Relaxed structures: Cd2Zn2SSe3

In Cd2Zn2SSe3, every Cd atom was replaced by Mg, Hg or Pb. Each began in the structure of Cd2Zn2SSe3, and the atoms and the lattice relaxed within its symmetry.

Mg2Zn2SSe3 (Pm), relaxed in r2SCAN (VASP):
{"group": "Pm", "cell": {"a": 6.617, "b": 4.057, "c": 7.028, "beta": 90.04}, "sites": [["Mg", "1a", 0.5065, 0, 0.1571], ["Mg", "1b", 0.5077, 0.5, 0.6768], ["S", "1a", 0.6305, 0, 0.8321], ["Se", "1a", 0.1172, 0, 0.163], ["Se", "1b", 0.1156, 0.5, 0.6699], ["Se", "1b", 0.6321, 0.5, 0.3353], ["Zn", "1a", 0.9848, 0, 0.8323], ["Zn", "1b", 0.0022, 0.5, 0.3336]]}

Mg2Zn2SSe3 (Pm), relaxed in PBEsol (GPAW):
{"group": "Pm", "cell": {"a": 6.601, "b": 4.043, "c": 7.002, "beta": 90.02}, "sites": [["Mg", "1a", 0.506, 0, 0.1563], ["Mg", "1b", 0.5071, 0.5, 0.677], ["S", "1a", 0.6326, 0, 0.8314], ["Se", "1a", 0.1155, 0, 0.1633], ["Se", "1b", 0.114, 0.5, 0.6701], ["Se", "1b", 0.6335, 0.5, 0.3353], ["Zn", "1a", 0.9857, 0, 0.8328], ["Zn", "1b", 0.0023, 0.5, 0.3339]]}

Hg2Zn2SSe3 (Pm), relaxed in PBEsol (GPAW):
{"group": "Pm", "cell": {"a": 6.78, "b": 4.104, "c": 7.106, "beta": 90.03}, "sites": [["Hg", "1a", 0.4958, 0, 0.157], ["Hg", "1b", 0.4954, 0.5, 0.6757], ["S", "1a", 0.6466, 0, 0.831], ["Se", "1a", 0.1084, 0, 0.1638], ["Se", "1b", 0.107, 0.5, 0.67], ["Se", "1b", 0.6481, 0.5, 0.3355], ["Zn", "1a", 0.9885, 0, 0.833], ["Zn", "1b", 0.0067, 0.5, 0.3341]]}

Pb2Zn2SSe3 (Pm), relaxed in r2SCAN (VASP):
{"group": "Pm", "cell": {"a": 7.036, "b": 4.073, "c": 7.775, "beta": 107.57}, "sites": [["Pb", "1a", 0.0427, 0, 0.4592], ["Pb", "1b", 0.5605, 0.5, 0.4747], ["S", "1a", 0.7882, 0, 0.6714], ["Se", "1a", 0.2654, 0, 0.117], ["Se", "1b", 0.2843, 0.5, 0.6736], ["Se", "1b", 0.7682, 0.5, 0.1056], ["Zn", "1a", 0.8925, 0, 0.9867], ["Zn", "1b", 0.3982, 0.5, 0.0084]]}

Pb2Zn2SSe3 (Pm), relaxed in PBEsol (GPAW):
{"group": "Pm", "cell": {"a": 6.973, "b": 4.037, "c": 7.672, "beta": 107.66}, "sites": [["Pb", "1a", 0.0412, 0, 0.4555], ["Pb", "1b", 0.5592, 0.5, 0.4707], ["S", "1a", 0.7877, 0, 0.6704], ["Se", "1a", 0.2665, 0, 0.1211], ["Se", "1b", 0.2841, 0.5, 0.6731], ["Se", "1b", 0.7701, 0.5, 0.11], ["Zn", "1a", 0.8926, 0, 0.9872], ["Zn", "1b", 0.3985, 0.5, 0.0086]]}

Mg2Zn2SSe3 (Pm), held on the lattice of Cd2Zn2SSe3, relaxed in r2SCAN (VASP):
{"group": "Pm", "cell": {"a": 6.788, "b": 4.115, "c": 7.127, "beta": 90.02}, "sites": [["Mg", "1a", 0.5058, 0, 0.1573], ["Mg", "1b", 0.508, 0.5, 0.677], ["S", "1a", 0.6323, 0, 0.8327], ["Se", "1a", 0.1172, 0, 0.1632], ["Se", "1b", 0.1157, 0.5, 0.6693], ["Se", "1b", 0.633, 0.5, 0.335], ["Zn", "1a", 0.9849, 0, 0.8325], ["Zn", "1b", 0.9997, 0.5, 0.3329]]}

Mg2Zn2SSe3 (Pm), held on the lattice of Cd2Zn2SSe3, relaxed in PBEsol (GPAW):
{"group": "Pm", "cell": {"a": 6.727, "b": 4.082, "c": 7.067, "beta": 90.03}, "sites": [["Mg", "1a", 0.5054, 0, 0.1565], ["Mg", "1b", 0.507, 0.5, 0.6768], ["S", "1a", 0.6338, 0, 0.8317], ["Se", "1a", 0.1157, 0, 0.1634], ["Se", "1b", 0.1141, 0.5, 0.6701], ["Se", "1b", 0.635, 0.5, 0.3349], ["Zn", "1a", 0.9846, 0, 0.8329], ["Zn", "1b", 0.001, 0.5, 0.3338]]}
